Relaxed structures from a DFT study of interstitial Ta in CeO2 (Fm-3m)

They can include metastable forms and reference structures, such as a clean host or a free molecule. Learned potentials proposed many of the starting structures, and made any amorphous part.

A periodic cell (Ce20O40Ta, charge +3, atomic moments summing to 1.7 μB), relaxed in r2SCAN:
61
Lattice="-2.7188 5.4377 8.1565 8.1565 5.4377 2.7188 -8.1565 5.4377 -2.7188" pbc="T T T"
O -4.084 4.101 -1.353
O -6.77 6.772 -1.387
Ce -2.722 2.717 -0.018
Ce -5.439 5.459 0.006
Ce -2.72 8.157 -0.021
O -4.066 4.081 1.339
O -1.359 4.101 1.315
O 1.383 4.097 1.326
O -4.057 6.774 1.343
O -1.364 6.794 1.323
O 1.325 6.773 1.348
O -4.05 9.536 1.345
O -1.358 9.517 1.323
O 4.07 4.081 1.358
O 4.07 6.774 1.372
O 1.33 9.535 1.353
O -6.896 6.906 1.453
Ce 0.012 2.717 2.464
Ce -2.695 5.412 2.696
Ce 2.714 5.41 2.729
Ta -8.159 8.156 2.7
Ce -5.21 8.157 2.717
Ce -0.038 8.155 2.661
Ce -2.69 10.903 2.699
O -1.383 6.804 4.035
O 1.379 6.814 4.039
O 6.799 6.774 4.026
O -9.439 9.423 3.962
O -6.914 9.406 3.965
O -1.383 9.498 4.036
O 1.381 9.507 4.039
O -4.094 12.214 4.031
O -4.068 6.776 4.084
O 4.091 6.792 4.064
O -4.074 9.539 4.089
O -1.263 12.326 4.139
O -1.248 3.968 4.155
O 1.277 3.986 4.157
Ce -0.002 5.668 5.419
Ce 2.754 8.156 5.382
Ce -0.002 10.642 5.419
Ce -5.466 10.852 5.422
Ce -2.957 13.595 5.402
Ce -2.761 8.156 5.455
O 4.067 9.54 6.747
O -1.266 12.343 6.664
O 1.258 12.325 6.699
O -4.099 6.793 6.774
O -1.386 6.813 6.798
O 1.378 6.804 6.803
O -4.098 9.517 6.779
O -1.387 9.508 6.798
O 1.377 9.498 6.801
O -6.8 12.232 6.795
O -4.105 12.211 6.774
Ce -2.726 10.898 8.111
Ce 2.686 10.902 8.137
Ce 0.033 8.156 8.175
Ce -0.019 13.592 8.373
O 4.044 9.537 9.491
Ce 5.434 10.846 10.826

A periodic cell (Ce20O40Ta, charge +1), relaxed in r2SCAN:
61
Lattice="-2.7188 5.4377 8.1565 8.1565 5.4377 2.7188 -8.1565 5.4377 -2.7188" pbc="T T T"
O -6.77 6.775 -1.379
O -4.08 4.098 -1.327
O -4.084 6.798 -1.346
Ce -2.719 2.718 -0.002
Ce -5.444 5.469 0.034
Ce -2.719 8.156 -0.003
O -1.358 4.097 1.322
O 1.387 4.098 1.339
O -1.353 6.798 1.34
O -1.351 9.513 1.34
O -4.062 4.076 1.363
O 4.071 4.076 1.373
O -4.043 6.776 1.359
O 1.332 6.776 1.373
O 4.077 6.777 1.392
O -4.042 9.534 1.358
O 1.334 9.535 1.374
O -6.878 6.889 1.454
Ce 0.013 2.717 2.506
Ce -2.682 5.406 2.722
Ta -8.156 8.154 2.717
Ce -5.229 8.155 2.729
Ce -0.03 8.156 2.682
Ce -2.682 10.906 2.722
Ce 2.713 5.407 2.753
O 6.799 6.776 4.039
O -9.436 9.424 3.979
O -6.896 9.423 3.993
O -4.094 12.215 4.048
O -4.06 6.776 4.102
O -1.375 6.814 4.052
O 1.382 6.815 4.059
O 4.095 6.799 4.083
O -4.062 9.535 4.103
O -1.375 9.497 4.053
O 1.383 9.498 4.06
O -1.26 3.985 4.158
O 1.279 3.987 4.173
O -1.263 12.324 4.154
Ce 0.001 5.646 5.435
Ce 2.752 8.155 5.405
Ce 0.001 10.669 5.435
Ce -5.473 10.845 5.428
Ce -2.928 13.594 5.422
Ce -2.753 8.156 5.465
O -1.279 12.326 6.696
O 1.263 12.324 6.715
O -4.096 6.798 6.787
O -1.383 6.815 6.81
O 1.376 6.814 6.818
O -4.095 9.513 6.787
O -1.382 9.498 6.81
O 1.375 9.496 6.817
O 4.061 9.536 6.766
O -4.113 12.214 6.792
Ce -2.714 10.904 8.117
Ce 2.682 10.905 8.146
Ce -2.712 16.28 8.117
Ce 0.03 8.155 8.188
Ce -0.012 13.592 8.362
O 4.043 9.535 9.511

A periodic cell (Ce20O40Ta, charge +5), relaxed in r2SCAN:
61
Lattice="-2.7188 5.4377 8.1565 8.1565 5.4377 2.7188 -8.1565 5.4377 -2.7188" pbc="T T T"
O -6.74 6.737 -1.329
Ce -2.715 2.681 -0.002
Ce -5.387 5.409 -0.026
Ce -0.042 5.42 0.016
Ce -2.727 8.174 0.008
O -4.057 4.073 1.311
O 1.352 4.051 1.322
O 1.306 6.742 1.323
O -1.406 6.787 1.346
O -1.325 9.516 1.333
O -1.362 4.086 1.383
O 4.039 4.071 1.39
O -4.121 6.767 1.356
O -4.012 9.512 1.394
O 1.373 9.486 1.373
O 4.05 6.773 1.459
O -7.036 7.058 1.637
Ce 0.012 2.673 2.398
Ce -2.721 5.443 2.682
Ta -8.198 8.237 2.681
Ce -0.049 8.173 2.661
Ce -2.667 10.918 2.732
Ce 2.701 5.379 2.784
Ce -5.151 8.157 2.753
O -7.043 9.26 3.867
O -1.372 6.764 4.049
O 6.828 6.769 3.986
O 1.367 6.902 4.049
O -9.537 9.537 4.001
O 1.391 9.597 4.046
O -1.36 12.259 4.036
O 1.351 4.105 4.114
O -4.011 6.808 4.067
O 4.102 6.783 4.122
O -1.373 9.455 4.079
O -4.112 9.552 4.137
O -4.134 12.241 4.086
O -1.149 3.882 4.246
Ce 0.003 5.791 5.431
Ce 2.769 8.163 5.378
Ce 0.013 10.595 5.447
Ce -3.039 13.606 5.412
Ce -2.761 8.17 5.488
Ce -5.427 10.875 5.477
O -1.111 12.49 6.532
O 4.106 9.553 6.736
O 1.383 6.736 6.824
O -4.092 6.788 6.756
O -1.358 6.897 6.82
O 1.376 9.419 6.791
O -6.786 9.516 6.757
O -4.09 9.516 6.84
O -1.381 9.595 6.824
O -6.748 12.217 6.809
O -4.043 12.207 6.802
O 1.385 12.188 6.87
Ce 2.67 10.915 8.148
Ce -2.701 16.255 8.084
Ce 0.056 8.16 8.207
Ce 0 13.535 8.441
O 3.998 9.513 9.492

A periodic cell (Ce20O40Ta, charge +2, atomic moments summing to 0.8 μB), relaxed in r2SCAN:
61
Lattice="-2.7188 5.4377 8.1565 8.1565 5.4377 2.7188 -8.1565 5.4377 -2.7188" pbc="T T T"
O -6.771 6.776 -1.391
O -4.081 4.097 -1.349
Ce -2.722 2.717 -0.019
Ce -5.441 5.463 0.009
Ce -2.723 8.157 -0.018
O -4.067 4.076 1.344
O -1.363 4.098 1.312
O 1.384 4.095 1.326
O -4.053 6.776 1.34
O -1.359 6.799 1.324
O -4.049 9.535 1.34
O -1.355 9.513 1.324
O 4.069 4.076 1.356
O 1.326 6.777 1.352
O 4.074 6.777 1.372
O -6.893 6.898 1.448
O 1.329 9.533 1.354
Ce 0.008 2.717 2.481
Ce -2.693 5.413 2.699
Ce 2.714 5.409 2.73
Ta -8.161 8.156 2.699
Ce -5.222 8.156 2.711
Ce -0.034 8.155 2.662
Ce -2.691 10.901 2.701
O -1.378 6.81 4.037
O 1.379 6.815 4.043
O 6.794 6.777 4.026
O -9.435 9.424 3.96
O -6.909 9.414 3.966
O -1.379 9.496 4.037
O 1.38 9.502 4.043
O -4.095 12.217 4.031
O -4.067 6.779 4.086
O 4.09 6.798 4.066
O -4.07 9.535 4.089
O -1.263 12.325 4.141
O -1.254 3.977 4.152
O 1.272 3.986 4.159
Ce -0.003 5.672 5.419
Ce -2.76 8.156 5.45
Ce 2.752 8.156 5.388
Ce -0.003 10.64 5.418
Ce -5.469 10.849 5.419
Ce -2.939 13.594 5.407
O 4.064 9.534 6.748
O -1.269 12.334 6.669
O 1.257 12.325 6.693
O -4.097 6.798 6.772
O -1.385 6.815 6.793
O 1.373 6.81 6.801
O -4.096 9.513 6.775
O -1.385 9.502 6.794
O 1.372 9.496 6.8
O -6.804 12.236 6.793
O -4.111 12.214 6.778
Ce -2.723 10.899 8.109
Ce 2.685 10.903 8.135
Ce 0.027 8.156 8.175
Ce -0.014 13.593 8.355
O 4.043 9.534 9.496
Ce 5.437 10.847 10.825

A periodic cell (Ce20O40Ta, charge +4, atomic moments summing to 0.9 μB), relaxed in r2SCAN:
61
Lattice="-2.7188 5.4377 8.1565 8.1565 5.4377 2.7188 -8.1565 5.4377 -2.7188" pbc="T T T"
O -6.763 6.769 -1.376
Ce -2.722 2.712 -0.02
Ce -5.431 5.455 0.001
Ce -2.722 8.162 -0.018
O -4.066 4.082 1.331
O -1.361 4.101 1.326
O 1.381 4.093 1.326
O -4.068 6.773 1.342
O -1.371 6.791 1.324
O 1.318 6.77 1.338
O -4.044 9.538 1.349
O -1.355 9.52 1.322
O 4.068 4.082 1.359
O 4.065 6.774 1.377
O 1.332 9.531 1.354
O -6.937 6.928 1.494
Ce 0.012 2.714 2.449
Ce -2.702 5.42 2.689
Ce 2.714 5.406 2.735
Ta -8.161 8.155 2.699
Ce -5.191 8.16 2.715
Ce -0.045 8.155 2.65
Ce -2.687 10.905 2.701
O -6.955 9.384 3.922
O -1.382 6.796 4.039
O 1.372 6.825 4.039
O 6.803 6.773 4.022
O -9.438 9.429 3.959
O -1.383 9.488 4.043
O 1.376 9.515 4.039
O -4.095 12.218 4.035
O -4.067 6.78 4.083
O 4.093 6.792 4.067
O -4.084 9.542 4.097
O -1.262 12.32 4.14
O -1.209 3.947 4.196
O 1.274 3.993 4.159
Ce -0.003 5.73 5.418
Ce 2.765 8.156 5.377
Ce -0.003 10.581 5.418
Ce -5.461 10.856 5.429
Ce -2.971 13.598 5.403
Ce -2.772 8.156 5.46
O -1.225 12.363 6.623
O 4.077 9.542 6.741
O 1.256 12.319 6.696
O -4.099 6.791 6.77
O -1.378 6.824 6.798
O 1.377 6.797 6.798
O -6.802 9.539 6.792
O -4.097 9.52 6.786
O -1.382 9.514 6.798
O 1.376 9.487 6.794
O -6.791 12.229 6.793
O -4.096 12.21 6.776
Ce -2.732 10.892 8.116
Ce 2.681 10.906 8.136
Ce 0.038 8.156 8.187
Ce -0.018 13.589 8.386
O 4.038 9.537 9.487
Ce 5.436 10.843 10.821

A periodic cell (Ce20O40Ta, charge +5), relaxed in r2SCAN:
61
Lattice="-2.7188 5.4377 8.1565 8.1565 5.4377 2.7188 -8.1565 5.4377 -2.7188" pbc="T T T"
O -6.738 6.819 -1.384
Ce -2.681 2.775 -0.069
Ce -5.425 5.414 -0.031
Ce -2.717 8.181 -0.043
Ce 0.002 5.46 0.301
O -1.339 9.539 1.23
O -4.008 4.073 1.301
O 1.397 4.066 1.295
O -6.813 6.803 1.31
O -4.1 6.803 1.295
O -1.389 6.842 1.31
O 1.351 9.529 1.324
O -1.324 4.09 1.382
O 4.101 4.085 1.367
O 1.384 6.8 1.395
O -4.049 9.489 1.37
Ce -2.632 10.856 2.432
Ce -2.755 5.47 2.632
Ce -5.451 8.126 2.623
Ce 0.075 2.733 2.669
Ce 2.776 5.466 2.704
Ce 0.041 8.194 2.709
O -1.215 9.428 3.948
O -1.3 4.035 4.017
O 1.404 4.073 3.996
O -1.342 6.705 4.029
O 4.152 6.801 4.01
O -4.094 6.9 4.003
O -6.754 9.467 3.989
O -9.465 9.652 4.042
O 1.433 6.8 4.08
O 6.883 6.844 4.083
O 1.494 9.5 4.07
O -3.998 12.275 4.123
O -3.746 9.798 4.295
O -1.537 11.942 4.303
Ce 0.076 5.467 5.339
Ce -2.661 7.947 5.364
Ce 2.811 8.119 5.419
Ce -5.775 10.833 5.399
Ce 0.263 10.806 5.382
Ce -2.7 14.022 5.409
Ta -2.838 11.08 5.505
O -1.607 9.814 6.456
O -3.975 12.172 6.625
O -6.87 9.489 6.741
O 4.07 9.641 6.745
O 1.359 12.218 6.747
O -4.052 6.825 6.766
O 1.357 6.787 6.762
O -1.302 6.914 6.779
O 1.348 9.475 6.808
O -4.096 9.673 6.776
O -6.78 12.252 6.762
O -1.495 12.296 6.788
Ce -0.056 13.551 8.103
Ce -2.652 5.499 8.153
Ce 0.051 8.156 8.164
Ce 2.682 10.935 8.156
O 4.076 9.574 9.479
O 1.367 12.255 9.46

A periodic cell (Ce20O40Ta, charge +4, atomic moments summing to 0.9 μB), relaxed in r2SCAN:
61
Lattice="-2.7188 5.4377 8.1565 8.1565 5.4377 2.7188 -8.1565 5.4377 -2.7188" pbc="T T T"
O -6.747 6.75 -1.322
O -4.05 6.792 -1.334
Ce -2.723 2.695 0.016
Ce -5.407 5.428 0.002
Ce -0.042 5.432 0.024
Ce -2.732 8.174 0.022
O -4.072 4.077 1.338
O 1.356 4.07 1.335
O -1.377 4.101 1.39
O 4.038 4.077 1.4
O -4.113 6.77 1.366
O -1.405 6.795 1.366
O 1.297 6.753 1.351
O -4.023 9.528 1.397
O -1.337 9.518 1.353
O 1.352 9.506 1.402
O 4.054 6.775 1.461
O -7.024 7.009 1.621
Ce 0.005 2.694 2.457
Ce -2.73 5.444 2.704
Ta -8.195 8.203 2.717
Ce -0.051 8.166 2.678
Ce -2.679 10.922 2.746
Ce 2.697 5.389 2.788
Ce -5.188 8.165 2.756
O -7.026 9.31 3.892
O 6.809 6.775 4.015
O -9.522 9.504 4.044
O 1.339 4.078 4.124
O -4.034 6.802 4.093
O -1.379 6.772 4.068
O 4.091 6.793 4.131
O 1.361 6.881 4.072
O -1.38 9.462 4.088
O 1.38 9.571 4.07
O -4.137 12.236 4.092
O -1.356 12.272 4.078
O -4.109 9.556 4.15
O -1.162 3.905 4.275
Ce -0.006 5.767 5.45
Ce 2.761 8.164 5.407
Ce -3.009 13.608 5.435
Ce -2.776 8.165 5.495
Ce 0 10.59 5.459
Ce -5.443 10.876 5.486
O -1.148 12.437 6.579
O -4.103 6.794 6.779
O 1.368 6.756 6.837
O -1.374 6.875 6.832
O 1.366 9.441 6.816
O -6.792 9.533 6.792
O -4.097 9.517 6.846
O -1.391 9.567 6.832
O 4.087 9.557 6.753
O -4.068 12.208 6.824
O 1.353 12.228 6.852
Ce -2.713 16.266 8.118
Ce 0.039 8.16 8.224
Ce 2.665 10.92 8.162
Ce -0.012 13.56 8.434
O 3.999 9.529 9.519

A periodic cell (Ce20O40Ta, charge +4, atomic moments summing to 0.9 μB), relaxed in r2SCAN:
61
Lattice="-2.7188 5.4377 8.1565 8.1565 5.4377 2.7188 -8.1565 5.4377 -2.7188" pbc="T T T"
O -6.796 6.905 -1.351
O -4.333 3.868 -1.112
Ce -2.403 2.72 0.028
Ce -5.459 5.689 -0.018
Ce -2.668 8.135 -0.033
O 1.349 4.136 1.34
O -1.32 6.78 1.312
O 1.295 9.6 1.269
O -4.081 3.971 1.378
O -1.296 4.1 1.372
O -6.82 6.74 1.403
O -4.058 6.808 1.369
O -4.071 9.496 1.388
O -1.432 9.52 1.368
O 4.082 6.802 1.486
O 1.596 7.062 1.569
Ce 2.729 5.072 2.732
Ce -2.741 5.408 2.713
Ce -0.215 8.19 2.679
Ce -2.717 10.886 2.746
Ce -0.041 2.717 2.782
Ta 2.831 8.027 2.847
Ce -5.392 8.134 2.786
O 1.594 9.309 3.805
O -1.37 4.106 4.047
O 1.464 6.813 4.042
O 3.955 6.894 3.978
O -9.477 9.552 3.985
O 1.351 4 4.117
O -4.082 6.803 4.1
O -1.376 6.807 4.053
O 6.809 6.773 4.147
O -4.032 9.525 4.088
O -6.739 9.567 4.12
O -1.309 9.562 4.09
O -4.058 12.227 4.103
O -1.37 12.254 4.13
Ce 0.026 5.493 5.392
Ce -2.689 8.156 5.423
Ce -10.835 10.854 5.438
Ce -5.393 10.888 5.437
Ce -0.034 10.912 5.473
Ce -2.705 13.636 5.456
Ce 2.724 8.199 5.765
O -4.001 6.802 6.797
O -1.317 6.815 6.765
O 1.356 6.811 6.841
O -1.386 9.54 6.793
O -4.081 9.559 6.788
O 1.314 9.582 6.79
O -6.767 12.174 6.78
O -4.056 12.241 6.781
O -1.362 12.242 6.839
O 1.368 12.265 6.818
O 4.077 9.565 6.89
Ce -0.005 13.661 7.948
Ce -0.041 8.158 8.111
Ce -2.713 10.896 8.133
Ce 2.716 10.933 8.228
O 1.373 9.434 9.501
O 4.094 9.525 9.552

A periodic cell (Ce20O40Ta, charge +3, atomic moments summing to 1.7 μB), relaxed in r2SCAN:
61
Lattice="-2.7188 5.4377 8.1565 8.1565 5.4377 2.7188 -8.1565 5.4377 -2.7188" pbc="T T T"
O -4.113 4.055 -1.345
O -6.815 6.806 -1.326
O -4.109 6.778 -1.314
Ce -2.727 2.658 -0.005
Ce -5.462 5.409 0.024
Ce -2.744 8.152 0.013
Ce 0.029 5.411 0.076
Ce -0.041 10.862 0.249
O -4.096 4.039 1.344
O -1.328 4.022 1.386
O 4.06 4.036 1.393
O 1.363 4.062 1.413
O -6.797 6.776 1.38
O -4.1 6.807 1.377
O -1.355 6.795 1.365
O 1.326 6.787 1.415
O 4.001 6.789 1.377
O -4.097 9.492 1.376
O -1.412 9.465 1.385
O 1.327 9.484 1.422
Ce -2.721 5.416 2.485
Ce -5.435 8.12 2.741
Ce -2.768 10.838 2.724
Ce -0.003 2.712 2.775
Ce 2.708 5.429 2.752
Ce -0.019 8.103 2.786
O -9.603 9.544 4.033
O 1.368 4.031 4.114
O 1.399 6.801 4.118
O 4.082 6.774 4.098
O -6.787 9.484 4.137
O -4.118 9.464 4.087
O -1.355 9.504 4.093
O 1.361 9.489 4.12
O -4.118 12.161 4.093
O -1.346 12.203 4.101
O -1.479 4.18 4.235
O -1.42 6.687 4.176
O 6.772 6.78 4.156
O -3.947 6.627 4.261
Ta -2.68 5.36 5.42
Ce 0.027 10.838 5.435
Ce 0.253 5.432 5.49
Ce 2.753 8.167 5.473
Ce -2.745 8.35 5.483
Ce -5.487 10.849 5.513
Ce -2.734 13.304 5.476
O -1.54 6.625 6.699
O -4.098 6.756 6.813
O -4.103 9.55 6.848
O 1.346 9.492 6.815
O 1.355 12.248 6.796
O 1.348 6.821 6.875
O -1.344 9.463 6.865
O 4.164 9.545 6.881
O -4.124 12.231 6.86
O -1.347 12.159 6.857
Ce -0.023 8.127 8.209
Ce 2.49 10.877 8.186
Ce -0.056 13.607 8.184
O 4.196 9.668 9.397

A periodic cell (Ce39O78Ta, charge +3, atomic moments summing to 1.7 μB), relaxed in r2SCAN:
118
Lattice="-8.1565 5.4377 8.1565 -8.1565 -8.1565 5.4377 8.1565 5.4377 8.1565" pbc="T T T"
O -1.374 -1.347 1.377
Ce -2.709 -0.007 2.712
O -4.073 -4.079 4.078
O -4.058 -1.374 4.064
O -1.358 -1.364 4.086
O -1.342 1.341 4.054
O 1.363 1.363 4.075
O -4.184 1.465 4.187
Ce -2.695 -2.739 5.445
Ce -5.438 -0.236 5.442
Ce 0.026 -0.028 5.44
Ta -5.438 2.719 5.438
Ce -2.482 2.719 5.438
Ce 2.719 2.719 5.438
Ce -5.438 -5.407 5.454
O -6.691 1.466 6.693
O -4.173 1.456 6.704
O -6.702 3.983 6.7
O -4.184 3.973 6.689
O -6.795 -6.791 6.792
O -6.795 -4.078 6.8
O -4.081 -4.079 6.801
O -6.82 -1.374 6.823
O -4.056 -1.379 6.821
O -1.345 -1.375 6.81
O -1.337 1.337 6.814
O 1.365 1.357 6.794
O -1.343 4.097 6.823
O 1.362 4.075 6.8
O 4.073 4.075 6.8
Ce -8.131 -5.441 8.129
Ce 2.719 5.4 8.136
Ce -5.438 -2.74 8.194
Ce -8.166 -0.007 8.164
Ce -2.713 -0.003 8.16
Ce 0.026 2.722 8.186
Ce -5.437 2.722 8.393
O -9.493 -4.056 9.499
O -6.792 -4.076 9.52
O -4.08 -4.075 9.519
O -6.796 -1.355 9.523
O -4.081 -1.353 9.523
O -9.503 -1.343 9.505
O -1.375 -1.341 9.501
O -6.819 1.345 9.532
O -4.059 1.347 9.535
O -9.516 1.367 9.521
O -1.361 1.37 9.52
O 1.362 1.359 9.513
O -6.818 4.102 9.534
O -4.056 4.104 9.531
O -1.343 4.093 9.535
O 1.362 4.072 9.523
O 4.078 4.071 9.52
Ce -8.131 -2.691 10.874
Ce -2.745 -2.69 10.873
Ce -10.852 0.02 10.868
Ce -5.438 -0.016 10.906
Ce -0.024 0.021 10.868
Ce -8.179 2.726 10.896
Ce -2.695 2.727 10.896
Ce 2.719 2.688 10.86
Ce -0.005 5.434 10.873
Ce -5.437 5.475 10.897
O -9.515 -1.355 12.227
O -6.795 -1.363 12.234
O -4.08 -1.363 12.236
O -1.359 -1.355 12.225
O -12.214 -1.345 12.25
O -9.516 1.359 12.235
O -6.801 1.359 12.235
O -4.074 1.359 12.236
O -1.359 1.359 12.235
O 1.354 1.359 12.236
O -6.794 4.082 12.236
O -4.08 4.081 12.235
O -1.359 4.075 12.245
O 1.34 4.059 12.222
O -4.083 6.8 12.233
O -1.381 6.78 12.212
O 1.454 6.891 12.333
Ce -10.866 -2.712 13.602
Ce -0.006 -2.715 13.597
Ce -8.179 -0.007 13.574
Ce -2.695 -0.008 13.574
Ce -5.437 2.735 13.564
Ce -0.024 2.698 13.602
Ce -2.744 5.409 13.598
Ce -0.237 8.156 13.595
O -12.235 -1.353 14.948
O -9.53 -1.372 14.938
O -6.818 -1.383 14.935
O -4.055 -1.384 14.94
O -1.343 -1.375 14.935
O -9.516 1.352 14.949
O -6.818 1.374 14.939
O -4.059 1.372 14.934
O -6.796 4.073 14.947
O -4.08 4.072 14.949
O -1.36 1.349 14.951
O -1.375 4.06 14.968
O -4.081 6.794 14.95
O -1.377 6.773 14.973
O -1.381 9.534 14.976
Ce -5.438 -0.004 16.078
Ce -10.901 -0.002 16.285
Ce -8.166 2.726 16.307
Ce -2.713 2.722 16.31
Ce -5.438 5.459 16.276
Ce -2.744 8.158 16.341
O -6.821 4.093 17.648
O -4.057 4.097 17.649
O -9.533 1.385 17.655
O -4.081 6.798 17.669
O -6.691 1.252 17.777
O -4.173 1.263 17.767
Ce -5.438 2.955 19.028
O -6.816 4.097 20.404

A periodic cell (Ce39O78Ta, charge +1), relaxed in r2SCAN:
118
Lattice="-8.1565 5.4377 8.1565 -8.1565 -8.1565 5.4377 8.1565 5.4377 8.1565" pbc="T T T"
O -1.373 -1.352 1.376
Ce -2.72 0.005 2.723
O -4.075 -4.078 4.078
O -4.057 -1.384 4.062
O -1.356 -1.366 4.089
O -1.331 1.339 4.055
O 1.366 1.361 4.078
O -4.165 1.448 4.166
Ce -2.697 -2.735 5.445
Ce -5.438 -0.205 5.44
Ce 0.021 -0.026 5.443
Ta -5.438 2.719 5.437
Ce -2.511 2.719 5.438
Ce 2.719 2.719 5.437
Ce -5.438 -5.415 5.45
O -6.71 1.447 6.709
O -4.165 1.447 6.711
O -6.711 3.991 6.71
O -4.165 3.991 6.709
O -6.793 -6.792 6.796
O -6.794 -4.083 6.798
O -4.081 -4.083 6.799
O -6.821 -1.387 6.82
O -4.055 -1.388 6.82
O -1.346 -1.374 6.804
O -1.33 1.337 6.817
O 1.366 1.36 6.796
O -1.331 4.1 6.821
O 1.366 4.077 6.796
O 4.071 4.077 6.797
Ce -8.136 -5.443 8.13
Ce 2.718 5.408 8.138
Ce -5.438 -2.737 8.186
Ce -8.156 0.004 8.151
Ce -2.72 0.005 8.15
Ce 0.021 2.725 8.183
Ce -2.72 5.433 8.152
Ce -5.438 2.722 8.361
O -9.486 -4.055 9.495
O -6.79 -4.078 9.518
O -4.085 -4.078 9.517
O -6.792 -1.358 9.52
O -4.084 -1.358 9.521
O -9.503 -1.344 9.509
O -1.373 -1.344 9.508
O -6.82 1.344 9.541
O -4.057 1.344 9.541
O -9.519 1.371 9.522
O -1.357 1.371 9.522
O 1.362 1.364 9.514
O -6.82 4.102 9.543
O -4.056 4.102 9.543
O -1.346 4.085 9.531
O 1.365 4.074 9.517
O 4.073 4.074 9.516
Ce -8.136 -2.692 10.869
Ce -2.74 -2.692 10.869
Ce -10.854 0.017 10.868
Ce -5.438 -0.013 10.898
Ce -0.022 0.017 10.868
Ce -8.178 2.726 10.892
Ce -2.698 2.726 10.892
Ce 2.718 2.696 10.862
Ce 0.001 5.443 10.879
Ce -5.438 5.468 10.893
O -9.513 -1.353 12.223
O -6.795 -1.361 12.229
O -4.081 -1.361 12.23
O -1.363 -1.353 12.223
O -9.516 1.359 12.235
O -6.8 1.359 12.234
O -4.076 1.359 12.235
O -1.36 1.359 12.234
O 1.356 1.359 12.235
O -6.795 4.08 12.239
O -4.081 4.079 12.239
O -1.363 4.072 12.246
O 1.337 4.053 12.218
O -4.085 6.799 12.235
O -1.388 6.777 12.211
O -12.213 -1.335 12.251
O 1.445 6.884 12.322
Ce -8.178 -0.007 13.577
Ce -2.697 -0.007 13.577
Ce -5.438 2.732 13.571
Ce -0.022 2.702 13.601
Ce -2.74 5.411 13.6
Ce -0.208 8.157 13.594
O -9.53 -1.366 14.938
O -6.82 -1.383 14.925
O -4.056 -1.383 14.926
O -1.346 -1.367 14.937
O -9.519 1.348 14.947
O -1.357 1.348 14.948
O -6.819 1.376 14.929
O -4.056 1.376 14.928
O -6.791 4.077 14.949
O -4.083 4.078 14.95
O -12.24 -1.355 14.952
O -1.372 4.063 14.96
O -4.085 6.798 14.951
O -1.389 6.774 14.975
O -1.389 9.537 14.977
Ce -5.438 -0.002 16.107
Ce -10.897 -0.006 16.286
Ce -8.155 2.715 16.318
Ce -2.72 2.715 16.318
Ce -5.438 5.456 16.283
Ce -2.74 8.163 16.339
Ce 0.001 10.87 16.308
O -6.821 4.106 17.649
O -4.055 4.106 17.649
O -9.546 1.383 17.652
O -4.081 6.802 17.671
O -6.711 1.272 17.759
O -4.165 1.273 17.759
Ce -5.438 2.924 19.029
O -6.819 4.103 20.407

A periodic cell (Ce39O78Ta, charge +5), relaxed in r2SCAN:
118
Lattice="-8.1565 5.4377 8.1565 -8.1565 -8.1565 5.4377 8.1565 5.4377 8.1565" pbc="T T T"
O -1.341 -1.379 1.344
Ce -2.644 -0.071 2.649
O -1.336 -1.383 4.05
O -1.41 1.323 4.041
O -4.074 -4.072 4.08
O -4.041 -1.315 4.058
O 1.328 1.357 4.06
O -4.336 1.613 4.353
Ce -2.695 -2.74 5.433
Ce 0.039 -0.029 5.42
Ce 2.718 2.713 5.431
Ta -5.482 2.792 5.396
Ce -5.443 -5.387 5.467
Ce -5.424 -0.288 5.458
Ce -2.418 2.699 5.455
O -6.525 1.616 6.545
O -4.318 3.825 6.56
O -6.81 4.106 6.748
O -6.775 -6.791 6.774
O -6.803 -4.057 6.806
O -4.089 -4.092 6.803
O -4.081 -1.435 6.801
O -1.361 -1.357 6.779
O -6.831 -1.309 6.839
O -1.264 1.362 6.792
O 1.403 1.357 6.789
O -1.406 4.098 6.845
O 1.332 4.069 6.811
O 4.043 4.066 6.794
O -4.019 1.313 6.863
Ce -8.128 -5.448 8.118
Ce 2.724 5.38 8.128
Ce -5.441 -2.744 8.207
Ce -8.223 -0.077 8.223
Ce -2.729 0.018 8.153
Ce 0.036 2.723 8.202
Ce -5.411 2.7 8.458
O -9.458 -4.097 9.527
O -6.772 -4.085 9.523
O -4.058 -4.069 9.519
O -9.528 -1.377 9.536
O -6.823 -1.377 9.536
O -4.101 -1.347 9.53
O -1.383 -1.331 9.48
O -9.527 1.333 9.53
O -6.819 1.325 9.474
O 1.359 1.346 9.512
O -1.366 1.394 9.519
O -4.033 4.107 9.474
O 1.387 4.07 9.539
O 4.107 4.059 9.507
O -4.076 1.369 9.601
O -6.782 4.075 9.553
O -1.32 4.119 9.558
Ce -8.128 -2.705 10.891
Ce -2.755 -2.679 10.869
Ce -10.85 0.031 10.88
Ce -5.433 -0.03 10.919
Ce -0.036 0.04 10.862
Ce -8.167 2.71 10.889
Ce -2.68 2.732 10.911
Ce 2.718 2.686 10.858
Ce 0.026 5.45 10.905
Ce -5.436 5.483 10.892
O -6.787 -1.371 12.223
O -1.345 -1.365 12.201
O -9.512 1.357 12.231
O -6.794 1.355 12.224
O -4.062 1.355 12.246
O -1.354 1.36 12.239
O 1.35 1.373 12.237
O -6.782 4.079 12.23
O -4.07 4.08 12.211
O -4.119 6.798 12.233
O -1.447 6.795 12.241
O 1.329 6.817 12.21
O -12.204 -1.382 12.26
O -4.071 -1.369 12.257
O -9.503 -1.345 12.257
O 1.372 4.034 12.257
O -1.342 4.08 12.273
Ce -5.429 2.741 13.545
Ce -8.179 0.002 13.564
Ce -2.676 -0.016 13.564
Ce -0.027 2.696 13.612
Ce -2.756 5.386 13.599
Ce -0.336 8.15 13.587
Ce -10.805 -2.662 13.665
O -6.79 -1.371 14.878
O -1.321 -1.405 14.915
O -4.077 1.34 14.893
O -9.528 1.38 14.936
O -6.816 4.079 14.933
O -4.101 4.052 14.943
O -4.045 6.781 14.947
O -1.438 9.507 14.946
O -4.038 -1.4 14.998
O -12.212 -1.347 14.957
O -9.506 -1.342 14.964
O -1.371 1.324 14.962
O -6.825 1.38 14.965
O -1.392 4.036 14.998
O -1.315 6.75 14.98
Ce -5.442 -0.013 15.978
Ce -10.917 0.012 16.287
Ce -2.745 2.685 16.327
Ce -8.214 2.776 16.253
Ce -5.438 5.468 16.258
Ce -2.755 8.139 16.338
O -9.488 1.396 17.642
O -6.831 4.056 17.634
O -4.101 1.382 17.672
O -4.077 4.154 17.663
O -4.088 6.811 17.669
O -6.598 1.16 17.855
Ce -5.435 3.071 19.024
O -6.793 4.158 20.379
Ce -8.129 2.707 21.712
